Relaxed structures: Na2O

A uniaxial stress strained Na2O along [111]. Positive strain is tensile. The atoms and the rest of the lattice relaxed, so that the only stress is the imposed one.

Na2O (Fm-3m), relaxed in LDA (our DFT code):
{"group": "Fm-3m", "cell": {"a": 5.405}, "sites": [["Na", "8c", 0.25, 0.25, 0.25], ["O", "4a", 0, 0, 0]]}

Na2O (Fm-3m), -2.4% uniaxial strain along [111], relaxed in PBE (VASP):
{"group": "R-3m", "cell": {"a": 3.982, "c": 9.456}, "sites": [["Na", "6c", 0, 0, 0.2508], ["O", "3a", 0, 0, 0]]}

Na2O (Fm-3m), -2.4% uniaxial strain along [111], relaxed in LDA (our DFT code):
{"group": "R-3m", "cell": {"a": 3.848, "c": 9.135}, "sites": [["Na", "6c", 0, 0, 0.2512], ["O", "3a", 0, 0, 0]]}

Na2O (Fm-3m), -1.2% uniaxial strain along [111], relaxed in PBE (VASP):
{"group": "R-3m", "cell": {"a": 3.969, "c": 9.572}, "sites": [["Na", "6c", 0, 0, 0.2503], ["O", "3a", 0, 0, 0]]}

Na2O (Fm-3m), -1.2% uniaxial strain along [111], relaxed in LDA (our DFT code):
{"group": "R-3m", "cell": {"a": 3.835, "c": 9.248}, "sites": [["Na", "6c", 0, 0, 0.2505], ["O", "3a", 0, 0, 0]]}

Na2O (Fm-3m), +1.2% uniaxial strain along [111], relaxed in PBE (VASP):
{"group": "R-3m", "cell": {"a": 3.943, "c": 9.805}, "sites": [["Na", "6c", 0, 0, 0.2498], ["O", "3a", 0, 0, 0]]}

Na2O (Fm-3m), +1.2% uniaxial strain along [111], relaxed in LDA (our DFT code):
{"group": "R-3m", "cell": {"a": 3.81, "c": 9.472}, "sites": [["Na", "6c", 0, 0, 0.2496], ["O", "3a", 0, 0, 0]]}

Na2O (Fm-3m), +2.4% uniaxial strain along [111], relaxed in PBE (VASP):
{"group": "R-3m", "cell": {"a": 3.93, "c": 9.921}, "sites": [["Na", "6c", 0, 0, 0.2498], ["O", "3a", 0, 0, 0]]}

Na2O (Fm-3m), +2.4% uniaxial strain along [111], relaxed in LDA (our DFT code):
{"group": "R-3m", "cell": {"a": 3.798, "c": 9.585}, "sites": [["Na", "6c", 0, 0, 0.2494], ["O", "3a", 0, 0, 0]]}

Na2O (Fm-3m), +2.4% uniaxial strain along [111], relaxed in r2SCAN (our DFT code):
{"group": "R-3m", "cell": {"a": 3.863, "c": 9.75}, "sites": [["Na", "6c", 0, 0, 0.2495], ["O", "3a", 0, 0, 0]]}

Na2O (Fm-3m), +2.4% uniaxial strain along [111], other dimensions held, relaxed in PBE (VASP):
{"group": "R-3m", "cell": {"a": 3.955, "c": 9.921}, "sites": [["Na", "6c", 0, 0, 0.2499], ["O", "3a", 0, 0, 0]]}

Na2O (Fm-3m), +2.4% uniaxial strain along [111], other dimensions held, relaxed in LDA (our DFT code):
{"group": "R-3m", "cell": {"a": 3.821, "c": 9.585}, "sites": [["Na", "6c", 0, 0, 0.2496], ["O", "3a", 0, 0, 0]]}
